Relaxed structures: NbSn4S8Se2

In NbSn4S8Se2, every Nb atom was replaced by Hf or Pt. Each began in the structure of NbSn4S8Se2, and the atoms and the lattice relaxed within its symmetry.

HfSn4S8Se2 (P3m1), relaxed in r2SCAN+rVV10 (VASP):
{"group": "P3m1", "cell": {"a": 3.683, "c": 29.988}, "sites": [["Hf", "1a", 0, 0, 0.9974], ["S", "1b", "1/3", "2/3", 0.2499], ["S", "1b", "1/3", "2/3", 0.4474], ["S", "1b", "1/3", "2/3", 0.8508], ["S", "1c", "2/3", "1/3", 0.1527], ["S", "1c", "2/3", "1/3", 0.3502], ["S", "1c", "2/3", "1/3", 0.5473], ["S", "1c", "2/3", "1/3", 0.7536], ["S", "1c", "2/3", "1/3", 0.9512], ["Se", "1b", "1/3", "2/3", 0.0509], ["Se", "1b", "1/3", "2/3", 0.6501], ["Sn", "1a", 0, 0, 0.2013], ["Sn", "1a", 0, 0, 0.3988], ["Sn", "1a", 0, 0, 0.5962], ["Sn", "1a", 0, 0, 0.8022]]}

HfSn4S8Se2 (P3m1), relaxed in rev-vdW-DF2 (VASP):
{"group": "P3m1", "cell": {"a": 3.701, "c": 29.592}, "sites": [["Hf", "1a", 0, 0, 0.9975], ["S", "1b", "1/3", "2/3", 0.2513], ["S", "1b", "1/3", "2/3", 0.4487], ["S", "1b", "1/3", "2/3", 0.8519], ["S", "1c", "2/3", "1/3", 0.1514], ["S", "1c", "2/3", "1/3", 0.3487], ["S", "1c", "2/3", "1/3", 0.5459], ["S", "1c", "2/3", "1/3", 0.752], ["S", "1c", "2/3", "1/3", 0.9506], ["Se", "1b", "1/3", "2/3", 0.0522], ["Se", "1b", "1/3", "2/3", 0.6516], ["Sn", "1a", 0, 0, 0.2014], ["Sn", "1a", 0, 0, 0.3987], ["Sn", "1a", 0, 0, 0.5961], ["Sn", "1a", 0, 0, 0.802]]}

PtSn4S8Se2 (P3m1), relaxed in r2SCAN+rVV10 (VASP):
{"group": "P3m1", "cell": {"a": 3.672, "c": 29.297}, "sites": [["Pt", "1a", 0, 0, 0.997], ["S", "1b", "1/3", "2/3", 0.2436], ["S", "1b", "1/3", "2/3", 0.4462], ["S", "1b", "1/3", "2/3", 0.8605], ["S", "1c", "2/3", "1/3", 0.1437], ["S", "1c", "2/3", "1/3", 0.3465], ["S", "1c", "2/3", "1/3", 0.5489], ["S", "1c", "2/3", "1/3", 0.7607], ["S", "1c", "2/3", "1/3", 0.9565], ["Se", "1b", "1/3", "2/3", 0.0418], ["Se", "1b", "1/3", "2/3", 0.6544], ["Sn", "1a", 0, 0, 0.1938], ["Sn", "1a", 0, 0, 0.3965], ["Sn", "1a", 0, 0, 0.5991], ["Sn", "1a", 0, 0, 0.8107]]}

PtSn4S8Se2 (P3m1), relaxed in rev-vdW-DF2 (VASP):
{"group": "P3m1", "cell": {"a": 3.702, "c": 28.616}, "sites": [["Pt", "1a", 0, 0, 0.9968], ["S", "1b", "1/3", "2/3", 0.2433], ["S", "1b", "1/3", "2/3", 0.4474], ["S", "1b", "1/3", "2/3", 0.8645], ["S", "1c", "2/3", "1/3", 0.1398], ["S", "1c", "2/3", "1/3", 0.3441], ["S", "1c", "2/3", "1/3", 0.5476], ["S", "1c", "2/3", "1/3", 0.761], ["S", "1c", "2/3", "1/3", 0.9555], ["Se", "1b", "1/3", "2/3", 0.0427], ["Se", "1b", "1/3", "2/3", 0.657], ["Sn", "1a", 0, 0, 0.1918], ["Sn", "1a", 0, 0, 0.3959], ["Sn", "1a", 0, 0, 0.5997], ["Sn", "1a", 0, 0, 0.8129]]}
